Crystal record: CeFeGa2 (Cmcm)

CeFeGa2 was modelled from CeFeSi2 (Cmcm) by replacing Si by Ge, then replacing Ge by Ga.

How was it computed?
r2SCAN: meta-GGA DFT (our DFT code), gave the structure
HSE06: hybrid DFT (our DFT code), relaxed for itself
PBEsol: plane-wave DFT (our DFT code), relaxed for itself

Computing times, on virtual CPUs of a shared AMD EPYC server
Method | k-points | One run
r2SCAN (our DFT code) | 8×8×8 | 1.8 min on 2 CPUs
r2SCAN (VASP) | 8×8×8 | not given
PBEsol (our DFT code) | 8×8×8 | 59 s on 2 CPUs
MS0 (VASP) | 8×8×8 | not given
r2SCAN+rVV10 (our DFT code) | 8×8×8 | 2.3 min on 1 CPU
HSE12s (our DFT code) | 7×7×7 | 5.3 min on 16 CPUs
HSE06 (our DFT code) | 7×7×7 | 3.6 min on 16 CPUs
One run is the wall time to compute the 8-atom cell from scratch, at fixed geometry with those k-points, plus any analysis of its bands, orbitals and charges, which differs between methods.

The cell's proportions changed by 24% as it relaxed. The properties listed below are for a state with no moment on Fe. HSE06 tends to make a metal's bands too wide and its moments too large, so a GGA is often nearer to measurement. The density of states is a broadened average over interpolated bands, and can be 20% or more from the value at the Fermi level itself.

Where are the atoms?
data_CeFeGa2
_symmetry_space_group_name_H-M 'Cmcm'
_symmetry_Int_Tables_number 63
_cell_length_a 3.731
_cell_length_b 18.804
_cell_length_c 4.097
_cell_angle_alpha 90
_cell_angle_beta 90
_cell_angle_gamma 90
loop_
_atom_site_label
_atom_site_fract_x
_atom_site_fract_y
_atom_site_fract_z
Ga1 0 0.4633 0.25
Ga2 0 0.7494 0.25
Fe1 0 0.3359 0.25
Ce1 0 0.1196 0.25

What is known of its stability?
At 0 K, PBEsol finds no imaginary vibration at the zone centre, though the machine-learned potential PET-OMat-S finds a vibration that is very soft or unstable.

What does the calculation predict?
Property | Method and value
Formation energy (eV/atom) | r2SCAN gives −0.224, HSE06 gives −0.062, PBEsol gives −0.364
Volume per atom (Å³) | r2SCAN gives 17.97, HSE06 gives 17.58, PBEsol gives 17.49
Density of states at E_F (states/eV per atom) | r2SCAN gives 1.05, HSE06 gives 0.47, PBEsol gives 1.10
Highest phonon at Γ (cm⁻¹) | PBEsol gives 268

It has no band gap in r2SCAN, and the states at the Fermi level are mainly Ce f and Fe d. It has none in HSE12s or HSE06 either. Local-orbital PBEsol in the program CP2K has no result, as it didn't converge within the allowed steps.